Relaxed structures: LiNbO3

One point defect at a time was put into LiNbO3: Nb vacancy; Li-on-Nb antisite; F interstitial. The perfect cell has 40 atoms. Its lattice was held, and the atoms relaxed.

A neutral Nb vacancy in LiNbO3 (R3c), 40-atom cell, spin-polarized, relaxed in r2SCAN (VASP):
{"group": "R3", "cell": {"a": 10.263, "c": 13.881}, "sites": [["Li", "3a", 0, 0, 0.0411], ["Li", "3a", 0, 0, 0.5823], ["Li", "9b", 0.166, 0.3472, 0.8742], ["Li", "9b", 0.1685, 0.346, 0.3789], ["Nb", "3a", 0, 0, 0.2628], ["Nb", "9b", 0, 0.5026, 0.7606], ["Nb", "9b", 0.0029, 0.4907, 0.2619], ["O", "9b", 0.0021, 0.8153, 0.4948], ["O", "9b", 0.0075, 0.319, 0.4867], ["O", "9b", 0.0104, 0.1681, 0.6525], ["O", "9b", 0.0129, 0.187, 0.9863], ["O", "9b", 0.0171, 0.6684, 0.6643], ["O", "9b", 0.0217, 0.8615, 0.1591], ["O", "9b", 0.1263, 0.6767, 0.4863], ["O", "9b", 0.1751, 0.0265, 0.3237]]}

A neutral Li-on-Nb antisite in LiNbO3 (R3c), 40-atom cell, spin-polarized, relaxed in r2SCAN (VASP):
{"group": "R3", "cell": {"a": 10.263, "c": 13.881}, "sites": [["Li", "3a", 0, 0, 0.0396], ["Li", "3a", 0, 0, 0.5572], ["Li", "3a", 0, 0, 0.7424], ["Li", "9b", 0.1613, 0.3354, 0.8773], ["Li", "9b", 0.1616, 0.3347, 0.3773], ["Nb", "3a", 0, 0, 0.2614], ["Nb", "9b", 0.002, 0.5041, 0.7606], ["Nb", "9b", 0.0069, 0.4989, 0.2643], ["O", "9b", 0.0035, 0.3148, 0.4885], ["O", "9b", 0.0057, 0.1611, 0.6523], ["O", "9b", 0.009, 0.8134, 0.4918], ["O", "9b", 0.0104, 0.1883, 0.9877], ["O", "9b", 0.0157, 0.8558, 0.1586], ["O", "9b", 0.0168, 0.6703, 0.6648], ["O", "9b", 0.1732, 0.6805, 0.4971], ["O", "9b", 0.1739, 0.0269, 0.3245]]}

A neutral Li-on-Nb antisite in LiNbO3 (R3c), 40-atom cell, spin-polarized, relaxed in PBEsol (VASP):
{"group": "R3", "cell": {"a": 10.266, "c": 13.814}, "sites": [["Li", "3a", 0, 0, 0.0383], ["Li", "3a", 0, 0, 0.5581], ["Li", "3a", 0, 0, 0.746], ["Li", "9b", 0.0004, 0.4952, 0.5407], ["Li", "9b", 0.1627, 0.3356, 0.3774], ["Nb", "3a", 0, 0, 0.2607], ["Nb", "9b", 0.0024, 0.5045, 0.7594], ["Nb", "9b", 0.0059, 0.499, 0.2631], ["O", "9b", 0.002, 0.3128, 0.4896], ["O", "9b", 0.0076, 0.1617, 0.6533], ["O", "9b", 0.0091, 0.8127, 0.4924], ["O", "9b", 0.011, 0.1894, 0.9884], ["O", "9b", 0.0163, 0.8568, 0.1588], ["O", "9b", 0.0178, 0.6701, 0.665], ["O", "9b", 0.1739, 0.0283, 0.3252], ["O", "9b", 0.1762, 0.6872, 0.4973]]}

A neutral F interstitial in LiNbO3 (R3c), 40-atom cell, spin-polarized, relaxed in r2SCAN (VASP):
41
Lattice="5.9255 0 4.6267 2.9623 5.1314 -4.6272 -2.9623 5.1314 4.6272" pbc="T T T"
Li 2.273 3.768 -2.966
Nb 3.701 6.43 -2.128
O 2.4 5.155 -1.547
O 5.278 5.64 -1.459
O 0.891 8.172 -1.307
Li 0.758 6.193 -0.75
Li 0.798 1.227 -0.56
O 3.301 7.006 -0.243
Nb 2.33 3.73 0.053
Nb 6.724 6.261 0.061
O 0.949 4.935 0.86
F 0.927 9.961 0.909
O 1.976 2.126 0.997
O 3.722 4.45 1.034
O 6.506 4.648 0.968
O 5.506 7.311 1.011
Li -0.646 3.774 1.333
O 1.812 7.655 1.365
Li 3.667 1.201 1.672
Li 3.806 6.347 1.686
Nb 5.214 3.739 2.377
Nb 0.756 6.263 2.363
Nb 5.338 8.892 2.39
O 0.817 3.257 2.983
Li 2.219 8.791 3.107
O 3.961 7.883 3.239
O 3.897 2.714 3.279
O 6.67 3.096 3.34
O 4.994 5.381 3.284
O 2.293 5.707 3.272
O -0.606 5.342 3.356
O 0.486 7.885 3.438
Li 2.449 3.842 3.98
Nb -0.496 3.656 4.556
Nb 3.711 6.395 4.701
O 5.283 1.795 5.628
O 0.853 4.404 5.61
O 3.555 4.673 5.565
O 2.355 7.28 5.611
O 5.177 7.014 5.652
O 2.129 5.37 7.941

A neutral F interstitial in LiNbO3 (R3c), 40-atom cell, spin-polarized, relaxed in PBEsol (VASP):
41
Lattice="5.9272 0 4.6042 2.9632 5.1329 -4.6047 -2.9632 5.1329 4.6047" pbc="T T T"
Li 2.294 3.762 -2.95
Nb 3.69 6.48 -2.091
O 2.415 5.173 -1.524
O 5.271 5.681 -1.415
O 0.877 8.189 -1.28
Li 0.762 6.196 -0.766
Li 0.788 1.232 -0.546
O 3.279 7.026 -0.164
Nb 2.344 3.725 0.027
Nb 6.721 6.256 0.052
O 0.967 4.941 0.834
F 0.972 9.942 0.947
O -0.635 1.769 1.005
O 1.975 2.14 0.998
O 3.732 4.43 1.036
O 6.501 4.65 0.98
O 5.518 7.32 1.02
Li -0.633 3.762 1.227
O 1.807 7.606 1.33
Li 3.667 1.196 1.645
Li 3.812 6.344 1.675
Nb 0.753 6.219 2.336
Nb 5.217 3.739 2.356
Nb 5.339 8.897 2.364
O 0.771 3.295 2.919
Li 2.236 8.805 3.071
O 3.963 7.873 3.231
O 3.917 2.712 3.284
O 6.68 3.117 3.338
O 4.98 5.373 3.286
O 2.288 5.706 3.271
O -0.619 5.357 3.35
O 0.495 7.885 3.382
Li 2.444 3.833 3.938
Nb -0.488 3.668 4.5
Nb 3.712 6.403 4.667
O 3.539 4.679 5.547
O 0.843 4.397 5.605
O 5.177 6.992 5.642
O 2.359 7.29 5.591
O 2.111 5.367 7.914
